Relaxed structures: Nb3Mo4

In Nb3Mo4, every Nb atom was replaced by Ti or Ta. Each began in the structure of Nb3Mo4, and the atoms and the lattice relaxed within its symmetry.

Nb3Mo4 (C2/m), relaxed in r2SCAN (VASP):
{"group": "C2/m", "cell": {"a": 10.218, "b": 3.202, "c": 7.157, "beta": 97.8}, "sites": [["Mo", "4i", 0.0746, 0.5, 0.7172], ["Mo", "4i", 0.2188, 0.5, 0.1417], ["Nb", "2a", 0, 0, 0], ["Nb", "4i", 0.1394, 0, 0.4261]]}

Ti3Mo4 (C2/m), relaxed in r2SCAN (VASP):
{"group": "C2/m", "cell": {"a": 10.055, "b": 3.152, "c": 7.094, "beta": 98.58}, "sites": [["Mo", "4i", 0.0807, 0.5, 0.7176], ["Mo", "4i", 0.2207, 0.5, 0.1439], ["Ti", "2a", 0, 0, 0], ["Ti", "4i", 0.1335, 0, 0.4242]]}

Ti3Mo4 (C2/m), relaxed in PBE (VASP):
{"group": "C2/m", "cell": {"a": 10.078, "b": 3.16, "c": 7.093, "beta": 98.4}, "sites": [["Mo", "4i", 0.0796, 0.5, 0.7172], ["Mo", "4i", 0.2204, 0.5, 0.1439], ["Ti", "2a", 0, 0, 0], ["Ti", "4i", 0.1341, 0, 0.4247]]}

Ta3Mo4 (C2/m), relaxed in PBE (VASP):
{"group": "C2/m", "cell": {"a": 10.26, "b": 3.214, "c": 7.166, "beta": 97.68}, "sites": [["Mo", "4i", 0.0755, 0.5, 0.7172], ["Mo", "4i", 0.2188, 0.5, 0.1424], ["Ta", "2a", 0, 0, 0], ["Ta", "4i", 0.1383, 0, 0.425]]}
